Crystal record: LaMn4Al8 (I4/mmm)

The starting structure is Materials Project mp-1103819.

Method
VASP relaxed the atoms and the lattice in PBE, with PBE PAW potentials (Al, Mn_pv, La), a 520 eV cutoff, Gaussian smearing of 0.1 eV and 5×3×3 k-points along the computed cell's own vectors. The spins are collinear and spin–orbit coupling is left out, so no moment has an orbital part. An atom's moment is the part within a sphere round it, so the atoms' moments needn't add up to the cell's. In a test, such moments on V to Ni lay typically 0.2 to 0.4 μB from measured ordered moments. In a test, a search of spin orders like the one below ended with antiparallel spins for three in four known antiferromagnets, and with parallel ones for seven in eight ferromagnets.

Computing times, on virtual CPUs of a shared Intel Xeon server
Method | k-points | Work | Runs | Total CPU time
PBE (VASP) | 5×3×3 | 1 cell of 26 atoms, relaxed | 11 | 4.3 h
A total includes any relaxation, mostly from another method's geometry, and further runs for band edges, spin states, other properties or references, whose cells and meshes can differ.

The PBE formation energy is against the pure elements, each relaxed by the same method, and has no fitted corrections. In a test on known compounds, such values lay typically 0.05 eV per atom from measured enthalpies, and over 0.18 in one case of ten. It doesn't show whether the crystal is stable against other compounds.

Structure
The crystal is tetragonal (I4/mmm). Its 26-atom cell in POSCAR format:
LaMn4Al8
1.0
0 0 5.0755
0 8.9808 0
-8.9808 0 0
Al Mn La
16 8 2
Direct
0 0.3435 0
0 0.6565 0
0 0 0.3435
0 0 0.6565
0 0.2749 0.5
0.5 0.2251 0
0.5 0 0.7749
0 0.5 0.7251
0.5 0.8435 0.5
0.5 0.1565 0.5
0.5 0.5 0.8435
0.5 0.5 0.1565
0.5 0.7749 0
0 0.7251 0.5
0 0.5 0.2749
0.5 0 0.2251
0.75 0.25 0.75
0.25 0.25 0.75
0.25 0.75 0.75
0.25 0.25 0.25
0.25 0.75 0.25
0.75 0.75 0.25
0.75 0.25 0.25
0.75 0.75 0.75
0 0 0
0.5 0.5 0.5

Spin moments in μB, in the same order of atoms:
PBE: 0.00 0.00 0.00 0.00 0.00 0.00 0.00 0.00 0.00 0.00 0.00 0.00 0.00 0.00 0.00 0.00 2.09 −2.09 2.09 2.09 −2.09 2.09 −2.09 −2.09 0.00 0.00

Results
Net spin moment of the 26-atom cell: PBE gives 0.00 μB
Formation energy: PBE gives −0.313 eV/atom
Volume: PBE gives 15.74 Å³ per atom

In PBE the state given has antiparallel spins that cancel, and no gap or one of under 0.1 eV. Its spins started with sizes of 4 μB on Mn. The cell was doubled to hold this order. The crystal was first relaxed from a start with parallel spins, and two other patterns of signs were then tried at that geometry. The lower lay 1 meV per atom of Mn below the first state, so it was relaxed in its turn and is the one given. The first had parallel spins, with a net moment of 18.25 μB for this cell. So small a difference leaves the true order open. The relaxation kept the symmetry of the atoms and their starting spins. Any distortions of under 0.02 Å were then averaged out.